Relaxed structures: RbAlS2

One point defect at a time was put into RbAlS2: Al vacancy; S-on-Al antisite; Rb interstitial. The perfect cell has 48 atoms. Its lattice was held, and the atoms relaxed.

A neutral Al vacancy in RbAlS2 (Ama2), 48-atom cell, spin-polarized, relaxed in r2SCAN:
{"group": "C2", "cell": {"a": 16.981, "b": 21.191, "c": 11.606, "beta": 133.12}, "sites": [["Al", "2a", 0, 0.1916, 0], ["Al", "2a", 0, 0.5369, 0], ["Al", "2b", 0, 0.2064, 0.5], ["Al", "2b", 0, 0.5345, 0.5], ["Al", "2b", 0, 0.8835, 0.5], ["Al", "4c", 0.0054, 0.5356, 0.255], ["Al", "4c", 0.0149, 0.1995, 0.2654], ["Al", "4c", 0.0328, 0.8683, 0.7901], ["Rb", "4c", 0.159, 0.676, 0.5299], ["Rb", "4c", 0.1746, 0.3326, 0.0518], ["Rb", "4c", 0.1812, 0.0012, 0.5451], ["Rb", "4c", 0.2039, 0.9944, 0.0812], ["Rb", "4c", 0.2059, 0.3257, 0.6038], ["Rb", "4c", 0.2063, 0.6578, 0.0735], ["S", "4c", 0.0476, 0.9173, 0.1213], ["S", "4c", 0.0782, 0.2664, 0.7136], ["S", "4c", 0.0886, 0.138, 0.9506], ["S", "4c", 0.09, 0.596, 0.7155], ["S", "4c", 0.0975, 0.9406, 0.7256], ["S", "4c", 0.0979, 0.5958, 0.2218], ["S", "4c", 0.1007, 0.8335, 0.4623], ["S", "4c", 0.1014, 0.483, 0.9743], ["S", "4c", 0.1059, 0.2529, 0.2202], ["S", "4c", 0.1083, 0.4814, 0.4852], ["S", "4c", 0.1173, 0.1534, 0.5048], ["S", "4c", 0.1494, 0.8075, 0.9883]]}

A neutral Al vacancy in RbAlS2 (Ama2), 48-atom cell, spin-polarized, relaxed in PBEsol:
{"group": "C2", "cell": {"a": 16.81, "b": 21.088, "c": 11.573, "beta": 133.51}, "sites": [["Al", "2a", 0, 0.1908, 0], ["Al", "2a", 0, 0.5374, 0], ["Al", "2b", 0, 0.2066, 0.5], ["Al", "2b", 0, 0.534, 0.5], ["Al", "2b", 0, 0.8823, 0.5], ["Al", "4c", 0.0052, 0.5356, 0.2547], ["Al", "4c", 0.0168, 0.1993, 0.2672], ["Al", "4c", 0.0351, 0.8676, 0.793], ["Rb", "4c", 0.1565, 0.6758, 0.5271], ["Rb", "4c", 0.1715, 0.3332, 0.048], ["Rb", "4c", 0.1791, 0.0016, 0.5462], ["Rb", "4c", 0.2022, 0.994, 0.0796], ["Rb", "4c", 0.2043, 0.6593, 0.07], ["Rb", "4c", 0.2052, 0.3263, 0.6054], ["S", "4c", 0.0486, 0.9157, 0.1222], ["S", "4c", 0.0779, 0.2676, 0.7144], ["S", "4c", 0.089, 0.1368, 0.9495], ["S", "4c", 0.0923, 0.5963, 0.7173], ["S", "4c", 0.0994, 0.9406, 0.7268], ["S", "4c", 0.0997, 0.5967, 0.2242], ["S", "4c", 0.1012, 0.8319, 0.4615], ["S", "4c", 0.1046, 0.4834, 0.9781], ["S", "4c", 0.1089, 0.2529, 0.2218], ["S", "4c", 0.1101, 0.4806, 0.4866], ["S", "4c", 0.1214, 0.1539, 0.5102], ["S", "4c", 0.1568, 0.8086, 0.9976]]}

A neutral S-on-Al antisite in RbAlS2 (Ama2), 48-atom cell, spin-polarized, relaxed in r2SCAN:
48
Lattice="-11.606 0 0 0 -12.3952 0 -5.803 -6.1976 10.5956" pbc="T T T"
Rb -10.258 -10.438 0.025
Rb -1.348 -1.957 0.025
S -7.185 -7.593 0.245
S -4.421 -4.802 0.245
S -1.516 -7.394 0.379
S -10.09 -5.001 0.379
S -1.637 -10.969 1.325
S -9.969 -1.426 1.325
S -7.403 -11.307 1.686
S -4.203 -1.088 1.686
Al -8.627 -12.879 2.737
Al -2.979 -11.911 2.737
Al -5.803 -12.395 2.848
S -11.606 -12.395 3.356
Rb -13.141 -8.422 3.496
Rb -7.148 -8.434 3.492
Rb -10.071 -3.973 3.496
Rb -4.458 -3.961 3.492
S -7.02 -13.98 3.862
S -4.586 -10.811 3.862
S -13.259 -12.515 4.577
S -9.953 -12.275 4.577
S -4.321 -7.305 4.944
S -7.285 -5.091 4.944
S -10.183 -7.446 4.987
S -13.029 -4.949 4.987
Al -8.703 -6.267 6.236
Al -11.606 -6.198 6.237
Al -5.803 -6.198 6.227
Al -14.509 -6.128 6.236
Rb -7.272 -14.77 7.134
Rb -4.334 -10.021 7.134
Rb -13.053 -14.768 7.215
Rb -10.159 -10.022 7.215
S -7.22 -7.543 7.341
S -4.386 -4.852 7.341
S -13.085 -7.441 7.378
S -10.127 -4.954 7.378
S -10.104 -13.496 8.479
S -13.108 -11.295 8.479
S -16.01 -13.657 8.575
S -7.202 -11.133 8.575
Al -11.606 -12.395 9.74
Al -14.515 -12.493 9.792
Al -5.803 -12.395 9.841
Al -8.697 -12.297 9.792
Rb -10.329 -16.206 10.567
Rb -12.883 -8.585 10.567

A neutral S-on-Al antisite in RbAlS2 (Ama2), 48-atom cell, spin-polarized, relaxed in PBEsol:
48
Lattice="-11.5729 0 0 0 -12.1918 0 -5.7864 -6.0959 10.5439" pbc="T T T"
Rb -10.214 -10.285 0.006
Rb -1.359 -1.907 0.006
S -7.159 -7.507 0.247
S -4.414 -4.685 0.247
S -1.518 -7.305 0.396
S -10.055 -4.887 0.396
S -1.568 -10.82 1.342
S -10.005 -1.372 1.342
S -7.396 -11.101 1.655
S -4.177 -1.091 1.655
Al -8.614 -12.657 2.75
Al -5.786 -12.192 2.807
Al -2.959 -11.727 2.75
S -11.573 -12.192 3.305
Rb -13.091 -8.279 3.493
Rb -7.128 -8.274 3.467
Rb -10.055 -3.913 3.493
Rb -4.445 -3.918 3.467
S -6.991 -13.795 3.818
S -4.582 -10.588 3.818
S -13.213 -12.269 4.584
S -9.932 -12.114 4.584
S -4.305 -7.208 4.91
S -7.268 -4.984 4.91
S -10.157 -7.349 4.961
S -12.989 -4.842 4.961
Al -8.678 -6.168 6.214
Al -11.573 -6.096 6.221
Al -5.786 -6.096 6.199
Al -14.468 -6.024 6.214
Rb -7.249 -14.47 7.059
Rb -4.324 -9.913 7.059
Rb -13.007 -14.491 7.165
Rb -10.139 -9.892 7.165
S -7.195 -7.456 7.31
S -4.378 -4.736 7.31
S -13.052 -7.346 7.359
S -10.093 -4.846 7.359
S -10.07 -13.294 8.427
S -13.076 -11.09 8.427
S -15.969 -13.459 8.534
S -7.177 -10.925 8.534
Al -11.573 -12.192 9.695
Al -14.472 -12.292 9.754
Al -5.786 -12.192 9.81
Al -8.673 -12.091 9.754
Rb -10.235 -15.953 10.523
Rb -12.911 -8.431 10.523

A neutral Rb interstitial in RbAlS2 (Ama2), 48-atom cell, relaxed in r2SCAN:
49
Lattice="-11.606 0 0 0 -12.3952 0 -5.803 -6.1976 10.5956" pbc="T T T"
Rb -9.784 -9.976 0.031
Rb -7.257 -1.891 0.099
S -3.93 -5.929 0.929
S -9.503 -6.349 0.998
S -10.088 -13.109 1.337
S -4.46 -12.981 1.27
S -1.456 -10.923 2.094
S -7.366 -10.79 2.555
Rb -6.85 -7.516 2.693
Al -11.649 -12.492 2.865
Al -2.922 -12.447 2.858
Al -5.828 -12.381 2.976
Al -8.763 -12.487 3.058
Rb -2.025 -7.757 3.105
Rb -10.26 -3.847 3.129
S -13.11 -14.175 3.21
Rb -4.443 -3.565 3.208
S -7.237 -14.057 3.582
S -10.316 -12.076 4.618
S -4.303 -11.953 4.555
S -10.877 -6.98 4.709
S -7.513 -5.149 4.971
S -4.777 -7.697 5.331
S -13.925 -4.821 5.335
Al -9.273 -6.101 6.013
Rb -7.272 -10.758 6.103
Al -12.174 -5.907 6.234
Al -6.397 -6.53 6.384
Rb -12.528 -14.254 6.54
Al -15.101 -6.28 6.593
Rb -10.976 -9.655 6.772
Rb -6.812 -14.927 6.956
Rb -15.174 -10.152 7.245
S -8.164 -7.693 7.189
S -10.553 -4.634 7.154
S -13.348 -7.325 7.563
S -5.136 -5.447 7.904
S -9.492 -12.72 8.128
S -15.523 -13.338 8.256
S -12.669 -11.019 9.289
S -6.512 -10.873 9.539
Al -11.054 -12.525 9.742
Al -13.98 -12.787 9.798
Al -8.152 -12.391 9.914
S -12.375 -14.351 10.007
Al -16.859 -12.695 9.97
Rb -9.672 -16.249 10.266
S -6.873 -14.212 10.349
Rb -7.102 -7.664 10.282

A neutral Rb interstitial in RbAlS2 (Ama2), 48-atom cell, relaxed in PBEsol:
49
Lattice="-11.5729 0 0 0 -12.1918 0 -5.7864 -6.0959 10.5439" pbc="T T T"
Rb -9.797 -9.808 0.071
Rb -7.223 -1.778 0.103
S -3.912 -5.818 0.928
S -9.491 -6.25 1.018
S -10.051 -12.914 1.33
S -4.428 -12.759 1.254
S -1.432 -10.722 2.042
S -7.344 -10.59 2.547
Rb -6.799 -7.359 2.66
Al -11.611 -12.291 2.869
Al -2.893 -12.233 2.86
Al -5.801 -12.182 2.972
Al -8.726 -12.304 3.064
Rb -2.014 -7.614 3.078
Rb -10.204 -3.775 3.145
S -13.065 -13.991 3.18
Rb -4.387 -3.475 3.158
S -7.194 -13.892 3.54
S -10.282 -11.917 4.637
S -4.28 -11.78 4.569
S -10.851 -6.888 4.674
S -7.497 -5.059 4.949
S -4.786 -7.622 5.302
S -13.906 -4.74 5.278
Al -9.261 -6.003 5.999
Rb -7.246 -10.546 6.053
Al -12.154 -5.815 6.196
Al -6.394 -6.445 6.373
Rb -12.535 -14.023 6.495
Al -15.073 -6.193 6.554
Rb -10.969 -9.515 6.72
Rb -6.752 -14.679 6.906
S -10.549 -4.528 7.128
Rb -15.118 -10.011 7.203
S -8.168 -7.587 7.206
S -13.32 -7.239 7.529
S -5.123 -5.359 7.889
S -9.476 -12.483 8.055
S -15.473 -13.139 8.209
S -12.646 -10.786 9.272
S -6.485 -10.657 9.453
Al -11.026 -12.305 9.687
Al -13.942 -12.575 9.765
Al -8.131 -12.169 9.842
Al -16.816 -12.484 9.915
S -12.335 -14.141 9.957
Rb -9.645 -15.978 10.199
S -6.868 -14.005 10.281
Rb -7.067 -7.505 10.259
